La3YP4 (Pm-3m)

La3YP4 was built from LaP (Fm-3m) by replacing 25% of the La by Y in an ordered pattern.

The geometry is from r2SCAN (VASP, 450 eV cutoff) under symmetry constraints. Values from PBEsol (VASP) and the machine-learned potential PET-OMAD-S follow a separate relaxation.

Computing times, on virtual CPUs of a shared Intel Xeon server
Method | k-points | One run
r2SCAN (VASP) | 7×7×7 | 4.7 min on 1 CPU
PBEsol (VASP) | 7×7×7 | 2.2 min on 1 CPU
HSE06 (VASP) | 6×6×6 | 7.7 min on 16 CPUs
PET-OMAD-S | n/a | under 1 s on 1 CPU
One run is the wall time to compute the 8-atom cell from scratch, at fixed geometry with those k-points, plus any analysis of its bands, orbitals and charges, which differs between methods. HSE06 (VASP) takes its exact exchange from every second k-point along each axis.

The formation energy's elemental references include orthorhombic P. The thermal expansion is from quasi-harmonic theory to first order, for the perfect crystal. Against 74 measured crystals, r2SCAN's mean coefficient was typically 10% off, and one time in ten 30% or more. PBEsol's was no worse, at 9% and 21%. The phonons were computed in supercells, with k-meshes of their own. The learned potential's expansion is only a rough guide: typically 10% off PBEsol's, and at times a third or more. The heat capacity is that of harmonic phonons and any free electrons at the static lattice, with the work of expansion. Against 65 measured crystals, the heat capacity in r2SCAN or PBEsol was typically 1.5% off, and one time in ten 5% or more.

The crystal is cubic (Pm-3m). Its primitive cell in fractional coordinates:
a, b, c = 5.979, 5.979, 5.979 Å; α, β, γ = 90°, 90°, 90°
P 0.5 0.5 0.5
P 0.5 0 0
P 0 0.5 0
P 0 0 0.5
Y 0 0 0
La 0 0.5 0.5
La 0.5 0 0.5
La 0.5 0.5 0

Property | r2SCAN | PBEsol | PET-OMAD-S
Formation energy (eV/atom) | −1.810 | −1.557 | −1.446
Volume per atom (Å³) | 26.72 | 25.56 | 25.86
Mean linear thermal expansion coefficient at 300 K (10⁻⁶/K) | 9.14 | 9.41 | 7.02
Heat capacity at constant pressure at 300 K (J/(K·mol of atoms)) | 23.7 | 23.7 | 24.0

It has no band gap in r2SCAN.

At 0 K, r2SCAN finds no imaginary vibration at the zone centre. Its r2SCAN energy of mixing from LaP and YP in the Fm-3m structure is +37 meV/atom.